ZrWGeSi3 (P4mm)

This crystal was modelled from TaWGeSi3 (P4mm; itself made from WSi2 by substitution) by replacing Ta by Zr.

How was it computed?
The DFT code relaxed the cell in r2SCAN, with the DFT code's soft PAW datasets, plane waves to 500 eV, Gaussian smearing of 0.1 eV. A copy was also relaxed with the hybrid HSE06.

Computing times, on virtual CPUs of a shared Intel Xeon server
Method | k-points | One run
r2SCAN | 12×12×5 | 2.1 min on 1 CPU
r2SCAN+SOC | 12×12×5 | 3.4 min on 1 CPU
HSE06 | 10×10×4 | 2.3 min on 4 CPUs
One run is the wall time to compute the 6-atom cell from scratch, at fixed geometry with those k-points, plus any analysis of its bands, orbitals and charges, which differs between methods.

The plasma energy is the unscreened one, from the bands' slopes on the Fermi surface, which was sampled on a fine grid of its own, and not on the k-mesh. It is not the plasmon's energy, which is shifted by transitions between bands. Among metals that have been measured, Drude fits to optical data mostly come within 10% of such values for simple and noble metals. They are up to about 40% lower for transition metals and their compounds, and lower still for strongly correlated ones. The mean over directions is a root mean square, and can be far from the value in any one direction: here the values in the basal plane and along c differ by a factor of up to 1.6. Spin-orbit coupling can matter with W: in tests on metals with 5d elements, it lowered the plasma energy by 5% typically and 17% at most. The resistivity is only the part that phonons cause in a perfect, ordered crystal, by the Boltzmann equation with harmonic phonons and no thermal expansion. In tests, half of 74 compounds measured 1.1 to 2 times r2SCAN's value, or 1.2 to 2.1 times PBEsol's, in part from their defects. A quarter measured more, carbides often several times as much, and a few about a third less than was computed. Spin-orbit coupling is left out, and can matter with W: in tests with Ta, W, Re, Ir and Pt, leaving it out put the resistivity 4 to 36% low. The mean over directions is the inverse of the mean conductivity, and is near a polycrystal's value. HSE06 tends to make a metal's bands too wide and its moments too large, so a GGA is often nearer to measurement.

Where are the atoms?
The crystal is tetragonal (P4mm). Its primitive cell in extended XYZ format, in Å:
6
Lattice="3.2709 0 0 0 3.2709 0 0 0 8.5659" pbc="T T T"
Si 0 0 2.643
Si 0 0 5.967
Si 1.635 1.635 7.209
Ge 1.635 1.635 1.335
Zr 1.635 1.635 4.301
W 0 0 8.524

What does the calculation predict?
Property | Method and value
Formation energy (eV/atom) | r2SCAN gives −0.231, HSE06 gives −0.284
Volume per atom (Å³) | r2SCAN gives 15.27, HSE06 gives 15.17
Resistivity from phonons at 300 K (mean over directions), in μΩ cm | r2SCAN gives 20.3
Drude plasma energy (mean over directions), in eV | r2SCAN gives 4.81

It has no band gap in r2SCAN. It has none in HSE06 either.

What is known of its stability?
At 0 K, r2SCAN finds no imaginary vibration in a supercell of 192 atoms.